Relaxed structures: Co3Cu

In Co3Cu, every Cu atom was replaced by Pd or Ir. Each began in the structure of Co3Cu, and the atoms and the lattice relaxed within its symmetry.

Co3Ir (P4/mmm), spin-polarized, relaxed in PBEsol (VASP) (doubtful):
{"group": "P4/mmm", "cell": {"a": 2.574, "c": 6.856}, "sites": [["Co", "1b", 0, 0, 0.5], ["Co", "2h", 0.5, 0.5, 0.2646], ["Ir", "1a", 0, 0, 0]]}

Co3Ir (P4/mmm), held on the lattice of Co3Cu, spin-polarized, relaxed in PBEsol (VASP):
{"group": "P4/mmm", "cell": {"a": 2.455, "c": 7.049}, "sites": [["Co", "1b", 0, 0, 0.5], ["Co", "2h", 0.5, 0.5, 0.2643], ["Ir", "1a", 0, 0, 0]]}
